Relaxed structures: MgLaSn

One point defect at a time was put into MgLaSn: Mg-on-Sn antisite; La vacancy; C interstitial. The perfect cell has 24 atoms. Its lattice was held, and the atoms relaxed.

MgLaSn (P4/nmm), relaxed in PBEsol:
{"group": "P4/nmm", "origin": 2, "cell": {"a": 4.603, "c": 7.788}, "sites": [["La", "2c", 0.25, 0.25, 0.3402], ["Mg", "2a", 0.25, 0.75, 0], ["Sn", "2c", 0.25, 0.25, 0.7592]]}

A neutral Mg-on-Sn antisite in MgLaSn (P4/nmm), 24-atom cell, relaxed in r2SCAN:
{"group": "I4mm", "cell": {"a": 9.307, "c": 15.781}, "sites": [["La", "2a", 0, 0, 0.1682], ["La", "2a", 0, 0, 0.6684], ["La", "4b", 0, 0.5, 0.1706], ["La", "8c", 0.2475, 0.2475, 0.8304], ["Mg", "2a", 0, 0, 0.3781], ["Mg", "8d", 0, 0.2448, 0.4994], ["Mg", "8d", 0, 0.2513, 0.0005], ["Sn", "2a", 0, 0, 0.8816], ["Sn", "4b", 0, 0.5, 0.382], ["Sn", "8c", 0.2489, 0.2489, 0.1194]]}

A neutral Mg-on-Sn antisite in MgLaSn (P4/nmm), 24-atom cell, relaxed in PBEsol:
{"group": "I4mm", "cell": {"a": 9.206, "c": 15.575}, "sites": [["La", "2a", 0, 0, 0.1677], ["La", "2a", 0, 0, 0.6681], ["La", "4b", 0, 0.5, 0.1704], ["La", "8c", 0.2472, 0.2472, 0.8306], ["Mg", "2a", 0, 0, 0.3767], ["Mg", "8d", 0, 0.2457, 0.4998], ["Mg", "8d", 0, 0.2512, 0.0003], ["Sn", "2a", 0, 0, 0.8791], ["Sn", "4b", 0, 0.5, 0.3798], ["Sn", "8c", 0.2488, 0.2488, 0.1213]]}

A neutral La vacancy in MgLaSn (P4/nmm), 24-atom cell, relaxed in r2SCAN:
{"group": "I4mm", "cell": {"a": 9.307, "c": 15.781}, "sites": [["La", "2a", 0, 0, 0.6712], ["La", "4b", 0, 0.5, 0.1687], ["La", "8c", 0.2462, 0.2462, 0.8288], ["Mg", "8d", 0, 0.2446, 0.0059], ["Mg", "8d", 0, 0.2469, 0.4986], ["Sn", "2a", 0, 0, 0.3781], ["Sn", "2a", 0, 0, 0.8828], ["Sn", "4b", 0, 0.5, 0.3815], ["Sn", "8c", 0.247, 0.247, 0.616]]}

A neutral La vacancy in MgLaSn (P4/nmm), 24-atom cell, relaxed in PBEsol:
{"group": "I4mm", "cell": {"a": 9.206, "c": 15.575}, "sites": [["La", "2a", 0, 0, 0.6702], ["La", "4b", 0, 0.5, 0.1685], ["La", "8c", 0.247, 0.247, 0.8296], ["Mg", "8d", 0, 0.2453, 0.0051], ["Mg", "8d", 0, 0.247, 0.4988], ["Sn", "2a", 0, 0, 0.3752], ["Sn", "2a", 0, 0, 0.8805], ["Sn", "4b", 0, 0.5, 0.3793], ["Sn", "8c", 0.2478, 0.2478, 0.6186]]}

A neutral C interstitial in MgLaSn (P4/nmm), 24-atom cell, relaxed in r2SCAN:
{"group": "I-4m2", "cell": {"a": 9.307, "c": 15.781}, "sites": [["C", "2c", 0, 0.5, 0.25], ["La", "8i", 0, 0.2494, 0.6669], ["La", "8i", 0, 0.2762, 0.1749], ["Mg", "2a", 0, 0, 0], ["Mg", "2b", 0, 0, 0.5], ["Mg", "4f", 0, 0.5, 0.5042], ["Mg", "8g", 0.247, 0.247, 0], ["Sn", "8i", 0, 0.2426, 0.3903], ["Sn", "8i", 0, 0.2478, 0.8794]]}

A neutral C interstitial in MgLaSn (P4/nmm), 24-atom cell, relaxed in PBEsol:
{"group": "I-4m2", "cell": {"a": 9.206, "c": 15.575}, "sites": [["C", "2c", 0, 0.5, 0.25], ["La", "8i", 0, 0.2485, 0.6672], ["La", "8i", 0, 0.2728, 0.1743], ["Mg", "2a", 0, 0, 0], ["Mg", "2b", 0, 0, 0.5], ["Mg", "4f", 0, 0.5, 0.5036], ["Mg", "8g", 0.247, 0.247, 0], ["Sn", "8i", 0, 0.2437, 0.3872], ["Sn", "8i", 0, 0.2477, 0.8775]]}
